Relaxed structures: ZnIr2Se4

In ZnIr2Se4, one Se atom in 16 was replaced by P, S or Sb. All runs used one cell of 28 atoms, in which the atoms and the lattice relaxed.

ZnIr2Se4 (I41/amd), relaxed in r2SCAN (VASP):
{"group": "I4_1/amd", "origin": 2, "cell": {"a": 7.431, "c": 10.513}, "sites": [["Ir", "8d", 0, 0, 0.5], ["Se", "16h", 0, 0.0262, 0.2632], ["Zn", "4a", 0, 0.25, 0.875]]}

ZnIr2Se4 (I41/amd), relaxed in PBEsol (Quantum ESPRESSO):
{"group": "I4_1/amd", "origin": 2, "cell": {"a": 7.383, "c": 10.452}, "sites": [["Ir", "8d", 0, 0, 0.5], ["Se", "16h", 0, 0.0272, 0.2639], ["Zn", "4a", 0, 0.25, 0.875]]}

ZnIr2Se4 (I41/amd), relaxed in OFR2 (VASP):
{"group": "I4_1/amd", "origin": 2, "cell": {"a": 7.392, "c": 10.47}, "sites": [["Ir", "8d", 0, 0, 0.5], ["Se", "16h", 0, 0.0258, 0.2632], ["Zn", "4a", 0, 0.25, 0.875]]}

ZnIr2Se4 (I41/amd), relaxed in LDA (SIESTA):
{"group": "I4_1/amd", "origin": 2, "cell": {"a": 7.373, "c": 10.446}, "sites": [["Ir", "8d", 0, 0, 0.5], ["Se", "16h", 0, 0.0245, 0.2627], ["Zn", "4a", 0, 0.25, 0.875]]}

P substituting for Se in ZnIr2Se4 (I41/amd), 1 in 16, relaxed in r2SCAN (VASP):
28
Lattice="-5.2452 -5.2452 -0.0103 -5.2247 5.2247 0 -0.0103 -0.0103 -10.4928" pbc="T T T"
Ir -1.329 -1.329 -9.279
Se -1.188 1.156 -9.328
Se -4.069 4.037 -9.328
Ir -3.949 -3.949 -9.21
Se -3.809 -1.461 -9.071
Se -6.686 1.415 -9.071
Zn -2.63 2.595 -7.855
Se -3.813 -3.813 -6.714
Se -1.454 -1.454 -6.684
Ir -3.935 -1.328 -6.571
Ir -6.553 1.289 -6.571
Se -6.426 -1.202 -6.422
Se -4.072 1.153 -6.423
Zn -0.024 -0.024 -5.253
Se -4.061 -1.203 -4.075
Se -6.427 1.164 -4.075
Ir -6.552 -1.327 -3.92
Ir -3.941 1.284 -3.941
Se -1.451 1.42 -3.798
Se -3.805 3.774 -3.798
Zn -2.474 -2.474 -2.494
Se -6.659 -1.435 -1.453
Se -3.809 1.416 -1.456
Ir -1.317 1.235 -1.318
Ir -3.989 3.908 -1.318
Se -4.067 -4.067 -1.202
P -1.1 -1.1 -1.102
Zn -5.249 -0.025 -0.027

P substituting for Se in ZnIr2Se4 (I41/amd), 1 in 16, relaxed in PBEsol (Quantum ESPRESSO):
28
Lattice="-5.2135 -5.2135 -0.0138 -5.1912 5.1912 0 -0.0137 -0.0137 -10.4276" pbc="T T T"
Se -1.177 1.14 -9.274
Se -4.051 4.015 -9.274
Ir -3.927 -3.927 -9.155
Ir -1.324 -1.324 -9.214
Se -3.785 -1.461 -9.01
Se -6.652 1.407 -9.01
Zn -2.611 2.58 -7.809
Se -3.786 -3.786 -6.681
Se -1.453 -1.453 -6.654
Ir -3.913 -1.322 -6.532
Ir -6.513 1.278 -6.532
Se -6.382 -1.191 -6.378
Se -4.053 1.139 -6.379
Zn -0.025 -0.025 -5.219
Se -4.043 -1.194 -4.056
Se -6.385 1.148 -4.056
Ir -6.514 -1.323 -3.9
Ir -3.919 1.272 -3.917
Se -1.451 1.414 -3.768
Se -3.777 3.741 -3.768
Zn -2.461 -2.461 -2.482
Se -3.78 1.411 -1.453
Se -6.628 -1.437 -1.45
Ir -1.308 1.231 -1.309
Ir -3.961 3.883 -1.309
Se -4.048 -4.048 -1.193
P -1.092 -1.092 -1.095
Zn -5.215 -0.024 -0.032

P substituting for Se in ZnIr2Se4 (I41/amd), 1 in 16, relaxed in OFR2 (VASP):
28
Lattice="-5.2199 -5.2199 -0.0122 -5.1982 5.1982 0 -0.0122 -0.0122 -10.4455" pbc="T T T"
Se -1.185 1.149 -9.285
Se -4.049 4.014 -9.285
Ir -3.931 -3.931 -9.171
Ir -1.325 -1.325 -9.231
Se -3.794 -1.455 -9.029
Se -6.653 1.404 -9.029
Zn -2.611 2.587 -7.826
Se -3.797 -3.797 -6.686
Se -1.446 -1.446 -6.656
Ir -3.918 -1.323 -6.542
Ir -6.521 1.28 -6.542
Se -6.397 -1.199 -6.394
Se -4.05 1.148 -6.396
Zn -0.018 -0.018 -5.228
Se -4.041 -1.203 -4.056
Se -6.401 1.157 -4.056
Ir -6.522 -1.324 -3.903
Ir -3.924 1.274 -3.923
Se -1.445 1.409 -3.782
Se -3.789 3.753 -3.782
Zn -2.468 -2.468 -2.486
Se -6.628 -1.43 -1.444
Se -3.79 1.408 -1.449
Ir -1.309 1.232 -1.313
Ir -3.966 3.889 -1.313
Se -4.045 -4.045 -1.2
P -1.103 -1.103 -1.102
Zn -5.217 -0.019 -0.026

P substituting for Se in ZnIr2Se4 (I41/amd), 1 in 16, relaxed in LDA (SIESTA):
28
Lattice="-5.2117 -5.2117 -0.0247 -5.1761 5.1761 0 -0.0247 -0.0247 -10.4164" pbc="T T T"
Se -1.193 1.147 -9.25
Se -4.029 3.983 -9.25
Ir -3.932 -3.932 -9.157
Ir -1.33 -1.33 -9.223
Se -3.802 -1.457 -9.02
Se -6.633 1.374 -9.02
Zn -2.611 2.565 -7.794
Se -3.81 -3.81 -6.672
Se -1.447 -1.447 -6.644
Ir -3.918 -1.336 -6.531
Ir -6.512 1.258 -6.531
Se -6.396 -1.22 -6.389
Se -4.042 1.134 -6.387
Zn -0.036 -0.036 -5.219
Se -4.028 -1.227 -4.041
Se -6.403 1.148 -4.041
Ir -6.514 -1.338 -3.901
Ir -3.923 1.253 -3.917
Se -1.442 1.386 -3.78
Se -3.79 3.734 -3.78
Zn -2.432 -2.432 -2.463
Se -6.614 -1.438 -1.442
Se -3.788 1.388 -1.443
Ir -1.304 1.211 -1.31
Ir -3.965 3.872 -1.31
Se -4.022 -4.022 -1.221
P -1.086 -1.086 -1.089
Zn -5.21 -0.034 -0.045

S substituting for Se in ZnIr2Se4 (I41/amd), 1 in 16, relaxed in r2SCAN (VASP):
28
Lattice="-5.2396 -5.2396 -0.004 -5.236 5.236 0 -0.004 -0.004 -10.4816" pbc="T T T"
Se -1.179 1.17 -9.311
Se -4.066 4.057 -9.311
Ir -3.936 -3.936 -9.179
Ir -1.312 -1.312 -9.216
Se -3.802 -1.451 -9.052
Se -6.687 1.435 -9.052
Zn -7.86 -2.624 -7.854
Se -3.8 -3.8 -6.694
Se -1.449 -1.449 -6.725
Ir -3.928 -1.315 -6.559
Ir -6.551 1.308 -6.559
Se -6.414 -1.178 -6.41
Se -4.067 1.169 -6.418
Zn -0.011 -0.011 -5.254
Se -4.056 -1.183 -4.059
Se -6.419 1.18 -4.059
Ir -6.555 -1.319 -3.925
Ir -3.936 1.3 -3.937
Se -1.45 1.427 -3.799
Se -3.809 3.786 -3.799
Zn -2.516 -2.516 -2.53
Se -6.719 -1.483 -1.451
Se -3.812 1.424 -1.449
Ir -1.313 1.272 -1.31
Ir -3.964 3.923 -1.31
Se -4.055 -4.055 -1.183
S -1.123 -1.123 -1.13
Zn -5.261 -0.025 -0.011

S substituting for Se in ZnIr2Se4 (I41/amd), 1 in 16, relaxed in PBEsol (Quantum ESPRESSO):
28
Lattice="-5.2077 -5.2077 -0.005 -5.2022 5.2022 0 -0.005 -0.005 -10.4199" pbc="T T T"
Se -1.166 1.157 -9.262
Se -4.045 4.036 -9.262
Ir -1.305 -1.305 -9.165
Ir -3.913 -3.913 -9.125
Se -3.774 -1.448 -8.993
Se -6.65 1.428 -8.993
Zn -7.811 -2.609 -7.81
Se -3.77 -3.77 -6.662
Se -1.445 -1.445 -6.693
Ir -3.904 -1.307 -6.521
Ir -6.509 1.298 -6.521
Se -6.368 -1.166 -6.366
Se -4.047 1.156 -6.374
Zn -0.008 -0.008 -5.229
Se -4.037 -1.172 -4.041
Se -6.375 1.165 -4.041
Ir -6.515 -1.313 -3.902
Ir -3.911 1.291 -3.914
Se -1.446 1.422 -3.77
Se -3.78 3.756 -3.77
Zn -2.497 -2.497 -2.512
Se -6.686 -1.484 -1.45
Se -3.785 1.418 -1.447
Ir -1.306 1.259 -1.302
Ir -3.943 3.896 -1.302
Se -4.036 -4.036 -1.17
S -1.107 -1.107 -1.112
Zn -5.234 -0.032 -0.017

S substituting for Se in ZnIr2Se4 (I41/amd), 1 in 16, relaxed in OFR2 (VASP):
28
Lattice="-5.2138 -5.2138 -0.0036 -5.2107 5.2107 0 -0.0036 -0.0036 -10.4379" pbc="T T T"
Se -1.174 1.166 -9.272
Se -4.044 4.036 -9.272
Ir -1.305 -1.305 -9.176
Ir -3.916 -3.916 -9.14
Se -3.784 -1.441 -9.013
Se -6.651 1.427 -9.013
Zn -7.821 -2.61 -7.826
Se -3.78 -3.78 -6.666
Se -1.438 -1.438 -6.695
Ir -3.908 -1.306 -6.531
Ir -6.517 1.303 -6.531
Se -6.383 -1.173 -6.384
Se -4.044 1.167 -6.391
Zn -0.004 -0.004 -5.231
Se -4.035 -1.179 -4.041
Se -6.39 1.176 -4.041
Ir -6.523 -1.312 -3.908
Ir -3.916 1.294 -3.92
Se -1.441 1.419 -3.782
Se -3.791 3.77 -3.782
Zn -2.51 -2.51 -2.524
Se -6.685 -1.475 -1.444
Se -3.796 1.415 -1.442
Ir -1.308 1.265 -1.304
Ir -3.946 3.903 -1.304
Se -4.035 -4.035 -1.177
S -1.121 -1.121 -1.126
Zn -5.239 -0.028 -0.013

S substituting for Se in ZnIr2Se4 (I41/amd), 1 in 16, relaxed in LDA (SIESTA):
28
Lattice="-5.2002 -5.2002 -0.0101 -5.1903 5.1903 0 -0.0101 -0.0101 -10.4089" pbc="T T T"
Se -6.38 -4.031 -9.248
Ir -1.305 -1.305 -9.172
Se -9.221 -1.19 -9.248
Ir -3.909 -3.909 -9.123
Se -3.786 -1.435 -9.003
Se -6.625 1.405 -9.003
Zn -7.801 -2.611 -7.801
Se -1.433 -1.433 -6.679
Se -3.784 -3.784 -6.649
Ir -3.901 -1.311 -6.517
Ir -6.502 1.289 -6.517
Se -6.375 -1.185 -6.374
Se -4.03 1.16 -6.38
Zn -0.017 -0.017 -5.229
Se -4.018 -1.198 -4.023
Se -6.388 1.173 -4.023
Ir -6.51 -1.32 -3.901
Ir -3.912 1.278 -3.911
Se -1.436 1.396 -3.782
Se -3.795 3.754 -3.782
Zn -2.46 -2.46 -2.485
Se -6.666 -1.475 -1.44
Se -3.798 1.393 -1.434
Ir -1.304 1.24 -1.302
Ir -3.95 3.887 -1.302
Se -4.009 -4.009 -1.193
S -1.093 -1.093 -1.1
Zn -5.234 -0.044 -0.029

Sb substituting for Se in ZnIr2Se4 (I41/amd), 1 in 16, relaxed in r2SCAN (VASP):
28
Lattice="-5.2776 -5.2776 -0.0023 -5.261 5.261 0 -0.0023 -0.0023 -10.5743" pbc="T T T"
Zn -5.234 0.027 -10.552
Se -1.182 1.174 -9.393
Se -4.087 4.079 -9.393
Ir -3.96 -3.96 -9.266
Ir -1.322 -1.322 -9.236
Se -3.808 -1.462 -9.1
Se -6.723 1.454 -9.1
Zn -2.638 2.623 -7.928
Se -3.822 -3.822 -6.761
Se -1.46 -1.46 -6.668
Ir -3.959 -1.326 -6.611
Ir -6.587 1.302 -6.611
Se -6.458 -1.197 -6.478
Se -4.092 1.169 -6.461
Zn -0.009 -0.009 -5.25
Se -4.109 -1.19 -4.139
Se -6.451 1.152 -4.139
Ir -6.578 -1.317 -3.971
Ir -3.952 1.309 -3.961
Se -6.736 -3.804 -3.806
Se -9.065 -1.474 -3.806
Zn -2.732 -2.732 -2.733
Se -6.615 -1.354 -1.473
Se -3.804 1.457 -1.469
Ir -6.612 -3.917 -1.313
Ir -9.178 -1.351 -1.313
Se -4.13 -4.13 -1.189
Sb -1.23 -1.23 -1.238

Sb substituting for Se in ZnIr2Se4 (I41/amd), 1 in 16, relaxed in PBEsol (Quantum ESPRESSO):
28
Lattice="-5.243 -5.243 -0.0036 -5.2268 5.2268 0 -0.0036 -0.0036 -10.509" pbc="T T T"
Zn -5.197 0.029 -10.493
Se -1.168 1.16 -9.341
Se -4.067 4.059 -9.341
Ir -3.933 -3.933 -9.211
Ir -1.313 -1.313 -9.171
Se -3.778 -1.457 -9.038
Se -6.684 1.449 -9.038
Zn -2.619 2.608 -7.879
Se -3.79 -3.79 -6.727
Se -1.455 -1.455 -6.639
Ir -3.933 -1.316 -6.572
Ir -6.543 1.294 -6.572
Se -6.41 -1.183 -6.432
Se -4.07 1.157 -6.414
Zn -0.006 -0.006 -5.211
Se -4.087 -1.177 -4.119
Se -6.404 1.14 -4.119
Ir -6.537 -1.31 -3.949
Ir -3.928 1.299 -3.934
Se -6.698 -3.774 -3.775
Se -9.001 -1.471 -3.775
Zn -2.726 -2.726 -2.724
Se -6.582 -1.355 -1.469
Se -3.773 1.454 -1.466
Ir -6.566 -3.888 -1.303
Ir -9.114 -1.339 -1.303
Se -4.108 -4.108 -1.174
Sb -1.232 -1.232 -1.239

Sb substituting for Se in ZnIr2Se4 (I41/amd), 1 in 16, relaxed in OFR2 (VASP):
28
Lattice="-5.2516 -5.2516 -0.0029 -5.2343 5.2343 0 -0.0028 -0.0028 -10.5294" pbc="T T T"
Zn -5.204 0.03 -10.507
Se -1.178 1.169 -9.353
Se -4.066 4.057 -9.353
Ir -3.941 -3.941 -9.228
Ir -1.316 -1.316 -9.196
Se -3.791 -1.454 -9.061
Se -6.688 1.443 -9.061
Zn -2.622 2.612 -7.893
Se -3.805 -3.805 -6.734
Se -1.451 -1.451 -6.643
Ir -3.94 -1.32 -6.584
Ir -6.554 1.294 -6.584
Se -6.428 -1.194 -6.45
Se -4.07 1.164 -6.434
Zn -0.004 -0.004 -5.229
Se -4.087 -1.186 -4.121
Se -6.42 1.147 -4.121
Ir -6.547 -1.313 -3.954
Ir -3.933 1.301 -3.944
Se -6.701 -3.788 -3.79
Se -9.022 -1.467 -3.79
Zn -2.72 -2.72 -2.722
Se -6.583 -1.349 -1.466
Se -3.786 1.448 -1.464
Ir -6.579 -3.897 -1.308
Ir -9.132 -1.344 -1.308
Se -4.108 -4.108 -1.184
Sb -1.229 -1.229 -1.236

Sb substituting for Se in ZnIr2Se4 (I41/amd), 1 in 16, relaxed in LDA (SIESTA):
28
Lattice="-5.2374 -5.2374 -0.006 -5.2134 5.2134 0 -0.006 -0.006 -10.5074" pbc="T T T"
Zn -5.186 0.028 -10.479
Se -1.186 1.17 -9.327
Se -4.043 4.028 -9.327
Ir -3.935 -3.935 -9.21
Ir -1.314 -1.314 -9.176
Se -3.789 -1.449 -9.05
Se -6.662 1.424 -9.05
Zn -2.616 2.597 -7.877
Se -3.805 -3.805 -6.714
Se -1.438 -1.438 -6.628
Ir -3.929 -1.319 -6.575
Ir -6.532 1.285 -6.575
Se -6.417 -1.203 -6.447
Se -4.049 1.164 -6.428
Zn -0.003 -0.003 -5.208
Se -4.065 -1.192 -4.112
Se -6.405 1.148 -4.112
Ir -6.526 -1.312 -3.951
Ir -3.921 1.293 -3.938
Se -6.675 -3.786 -3.789
Se -8.999 -1.461 -3.789
Zn -2.725 -2.725 -2.72
Se -6.552 -1.339 -1.463
Se -3.785 1.429 -1.459
Ir -6.564 -3.882 -1.306
Ir -9.095 -1.351 -1.306
Se -4.093 -4.093 -1.185
Sb -1.235 -1.235 -1.244
